Relaxed structures: Mg2CdZnS4

In Mg2CdZnS4, every S atom was replaced by Se or Te. Each began in the structure of Mg2CdZnS4, and the atoms and the lattice relaxed within its symmetry.

Mg2CdZnS4 (R3m), relaxed in PBEsol+D3(BJ) (VASP):
{"group": "R3m", "cell": {"a": 3.933, "c": 38.705}, "sites": [["Cd", "3a", 0, 0, 0.2488], ["Mg", "3a", 0, 0, 0.0033], ["Mg", "3a", 0, 0, 0.4971], ["S", "3a", 0, 0, 0.1845], ["S", "3a", 0, 0, 0.4345], ["S", "3a", 0, 0, 0.6906], ["S", "3a", 0, 0, 0.9409], ["Zn", "3a", 0, 0, 0.7501]]}

Mg2CdZnS4 (R3m), relaxed in MS0 (VASP):
{"group": "R3m", "cell": {"a": 3.994, "c": 39.249}, "sites": [["Cd", "3a", 0, 0, 0.2491], ["Mg", "3a", 0, 0, 0.0034], ["Mg", "3a", 0, 0, 0.4973], ["S", "3a", 0, 0, 0.1844], ["S", "3a", 0, 0, 0.4349], ["S", "3a", 0, 0, 0.6901], ["S", "3a", 0, 0, 0.9413], ["Zn", "3a", 0, 0, 0.7496]]}

Mg2CdZnSe4 (R3m), relaxed in PBEsol (our DFT code):
{"group": "R3m", "cell": {"a": 4.166, "c": 40.966}, "sites": [["Cd", "3a", 0, 0, 0.7509], ["Mg", "3a", 0, 0, 0.5025], ["Mg", "3a", 0, 0, 0.9971], ["Se", "3a", 0, 0, 0.0598], ["Se", "3a", 0, 0, 0.3095], ["Se", "3a", 0, 0, 0.5654], ["Se", "3a", 0, 0, 0.8148], ["Zn", "3a", 0, 0, 0.2499]]}

Mg2CdZnSe4 (R3m), relaxed in PBEsol+D3(BJ) (VASP):
{"group": "R3m", "cell": {"a": 4.123, "c": 40.566}, "sites": [["Cd", "3a", 0, 0, 0.2489], ["Mg", "3a", 0, 0, 0.003], ["Mg", "3a", 0, 0, 0.4974], ["Se", "3a", 0, 0, 0.1849], ["Se", "3a", 0, 0, 0.4346], ["Se", "3a", 0, 0, 0.6905], ["Se", "3a", 0, 0, 0.9405], ["Zn", "3a", 0, 0, 0.7502]]}

Mg2CdZnSe4 (R3m), relaxed in MS0 (VASP):
{"group": "R3m", "cell": {"a": 4.193, "c": 41.103}, "sites": [["Cd", "3a", 0, 0, 0.751], ["Mg", "3a", 0, 0, 0.5024], ["Mg", "3a", 0, 0, 0.997], ["Se", "3a", 0, 0, 0.0597], ["Se", "3a", 0, 0, 0.3098], ["Se", "3a", 0, 0, 0.5651], ["Se", "3a", 0, 0, 0.8154], ["Zn", "3a", 0, 0, 0.2497]]}

Mg2CdZnTe4 (R3m), relaxed in HSE06 (our DFT code):
{"group": "R3m", "cell": {"a": 4.529, "c": 44.531}, "sites": [["Cd", "3a", 0, 0, 0.7506], ["Mg", "3a", 0, 0, 0.5021], ["Mg", "3a", 0, 0, 0.9977], ["Te", "3a", 0, 0, 0.0605], ["Te", "3a", 0, 0, 0.3099], ["Te", "3a", 0, 0, 0.5651], ["Te", "3a", 0, 0, 0.8142], ["Zn", "3a", 0, 0, 0.2499]]}

Mg2CdZnTe4 (R3m), relaxed in PBEsol (our DFT code):
{"group": "R3m", "cell": {"a": 4.49, "c": 44.229}, "sites": [["Cd", "3a", 0, 0, 0.2494], ["Mg", "3a", 0, 0, 0.0022], ["Mg", "3a", 0, 0, 0.4978], ["Te", "3a", 0, 0, 0.1861], ["Te", "3a", 0, 0, 0.4345], ["Te", "3a", 0, 0, 0.6906], ["Te", "3a", 0, 0, 0.9392], ["Zn", "3a", 0, 0, 0.7502]]}

Mg2CdZnTe4 (R3m), relaxed in r2SCAN (our DFT code):
{"group": "R3m", "cell": {"a": 4.522, "c": 44.498}, "sites": [["Cd", "3a", 0, 0, 0.7507], ["Mg", "3a", 0, 0, 0.5022], ["Mg", "3a", 0, 0, 0.9976], ["Te", "3a", 0, 0, 0.0604], ["Te", "3a", 0, 0, 0.3096], ["Te", "3a", 0, 0, 0.5652], ["Te", "3a", 0, 0, 0.8142], ["Zn", "3a", 0, 0, 0.25]]}

Mg2CdZnTe4 (R3m), relaxed in PBEsol+D3(BJ) (VASP):
{"group": "R3m", "cell": {"a": 4.434, "c": 43.73}, "sites": [["Cd", "3a", 0, 0, 0.2492], ["Mg", "3a", 0, 0, 0.0022], ["Mg", "3a", 0, 0, 0.4976], ["Te", "3a", 0, 0, 0.1859], ["Te", "3a", 0, 0, 0.4345], ["Te", "3a", 0, 0, 0.6906], ["Te", "3a", 0, 0, 0.9395], ["Zn", "3a", 0, 0, 0.7503]]}

Mg2CdZnTe4 (R3m), relaxed in MS0 (VASP):
{"group": "R3m", "cell": {"a": 4.52, "c": 44.416}, "sites": [["Cd", "3a", 0, 0, 0.7505], ["Mg", "3a", 0, 0, 0.502], ["Mg", "3a", 0, 0, 0.9977], ["Te", "3a", 0, 0, 0.0608], ["Te", "3a", 0, 0, 0.3097], ["Te", "3a", 0, 0, 0.5653], ["Te", "3a", 0, 0, 0.8139], ["Zn", "3a", 0, 0, 0.2501]]}

Mg2CdZnSe4 (R3m), held on the lattice of Mg2CdZnS4, relaxed in HSE06 (our DFT code):
{"group": "R3m", "cell": {"a": 3.999, "c": 39.292}, "sites": [["Cd", "3a", 0, 0, 0.7515], ["Mg", "3a", 0, 0, 0.5027], ["Mg", "3a", 0, 0, 0.9968], ["Se", "3a", 0, 0, 0.0589], ["Se", "3a", 0, 0, 0.3098], ["Se", "3a", 0, 0, 0.5652], ["Se", "3a", 0, 0, 0.8157], ["Zn", "3a", 0, 0, 0.2494]]}

Mg2CdZnSe4 (R3m), held on the lattice of Mg2CdZnS4, relaxed in PBEsol (our DFT code):
{"group": "R3m", "cell": {"a": 3.971, "c": 39.046}, "sites": [["Cd", "3a", 0, 0, 0.2484], ["Mg", "3a", 0, 0, 0.0033], ["Mg", "3a", 0, 0, 0.4971], ["Se", "3a", 0, 0, 0.1844], ["Se", "3a", 0, 0, 0.4345], ["Se", "3a", 0, 0, 0.6906], ["Se", "3a", 0, 0, 0.9409], ["Zn", "3a", 0, 0, 0.7508]]}

Mg2CdZnSe4 (R3m), held on the lattice of Mg2CdZnS4, relaxed in r2SCAN (our DFT code):
{"group": "R3m", "cell": {"a": 3.989, "c": 39.257}, "sites": [["Cd", "3a", 0, 0, 0.2484], ["Mg", "3a", 0, 0, 0.0034], ["Mg", "3a", 0, 0, 0.4972], ["Se", "3a", 0, 0, 0.1841], ["Se", "3a", 0, 0, 0.4347], ["Se", "3a", 0, 0, 0.6904], ["Se", "3a", 0, 0, 0.9413], ["Zn", "3a", 0, 0, 0.7506]]}

Mg2CdZnSe4 (R3m), held on the lattice of Mg2CdZnS4, relaxed in PBEsol+D3(BJ) (VASP):
{"group": "R3m", "cell": {"a": 3.933, "c": 38.708}, "sites": [["Cd", "3a", 0, 0, 0.2482], ["Mg", "3a", 0, 0, 0.0034], ["Mg", "3a", 0, 0, 0.497], ["Se", "3a", 0, 0, 0.1841], ["Se", "3a", 0, 0, 0.4345], ["Se", "3a", 0, 0, 0.6906], ["Se", "3a", 0, 0, 0.9413], ["Zn", "3a", 0, 0, 0.7509]]}

Mg2CdZnSe4 (R3m), held on the lattice of Mg2CdZnS4, relaxed in MS0 (VASP):
{"group": "R3m", "cell": {"a": 3.994, "c": 39.248}, "sites": [["Cd", "3a", 0, 0, 0.7517], ["Mg", "3a", 0, 0, 0.5028], ["Mg", "3a", 0, 0, 0.9967], ["Se", "3a", 0, 0, 0.0591], ["Se", "3a", 0, 0, 0.3095], ["Se", "3a", 0, 0, 0.5653], ["Se", "3a", 0, 0, 0.8159], ["Zn", "3a", 0, 0, 0.249]]}
